Relaxed structures: SiC

The amount of B in SiC was varied, by putting it in place of one C atom (site 3 of 4) in cells of 64 and 16 atoms. In each cell the atoms and the lattice relaxed.

B substituting for C (site 3 of 4) in SiC (P63mc), 3.12% B, relaxed in PBE (GPAW):
{"group": "P3m1", "cell": {"a": 6.208, "c": 20.361}, "sites": [["B", "1a", 0, 0, 0.592], ["C", "1a", 0, 0, 0.0938], ["C", "1b", "1/3", "2/3", 0.2182], ["C", "1b", "1/3", "2/3", 0.4685], ["C", "1b", "1/3", "2/3", 0.846], ["C", "1c", "2/3", "1/3", 0.342], ["C", "1c", "2/3", "1/3", 0.7192], ["C", "1c", "2/3", "1/3", 0.9693], ["C", "3d", 0.1665, 0.333, 0.9694], ["C", "3d", 0.1668, 0.3336, 0.3433], ["C", "3d", 0.1681, 0.3362, 0.7206], ["C", "3d", 0.333, 0.1665, 0.2181], ["C", "3d", 0.3335, 0.1667, 0.8449], ["C", "3d", 0.3366, 0.1683, 0.4668], ["C", "3d", 0.5, 0, 0.0938], ["C", "3d", 0.5005, 0.0009, 0.5937], ["Si", "1a", 0, 0, 0.0006], ["Si", "1a", 0, 0, 0.4967], ["Si", "1b", "1/3", "2/3", 0.1249], ["Si", "1b", "1/3", "2/3", 0.3746], ["Si", "1b", "1/3", "2/3", 0.7529], ["Si", "1c", "2/3", "1/3", 0.249], ["Si", "1c", "2/3", "1/3", 0.6255], ["Si", "1c", "2/3", "1/3", 0.876], ["Si", "3d", 0.1665, 0.333, 0.8762], ["Si", "3d", 0.1667, 0.3335, 0.2495], ["Si", "3d", 0.1697, 0.3394, 0.6273], ["Si", "3d", 0.3331, 0.1666, 0.1248], ["Si", "3d", 0.3336, 0.1668, 0.7511], ["Si", "3d", 0.3351, 0.1675, 0.3738], ["Si", "3d", 0.5, 0, 0.0005], ["Si", "3d", 0.5002, 0.0005, 0.4993]]}

B substituting for C (site 3 of 4) in SiC (P63mc), 12.5% B, spin-polarized, relaxed in PBE (GPAW):
16
Lattice="2.6919 1.5542 0 -2.6919 1.5542 0 0 0 20.6765" pbc="T T T"
Si 0 0 0.04
C 0 0 1.936
Si 0.897 1.554 2.571
C 0.897 1.554 4.466
Si -0.897 1.554 5.107
C -0.897 1.554 7.008
Si 0.897 1.554 7.643
C 0.897 1.554 9.536
Si 0 0 10.186
B 0 0 12.2
Si -0.897 1.554 13.116
C -0.897 1.554 15.01
Si 0.897 1.554 15.649
C 0.897 1.554 17.55
Si -0.897 1.554 18.185
C -0.897 1.554 20.08
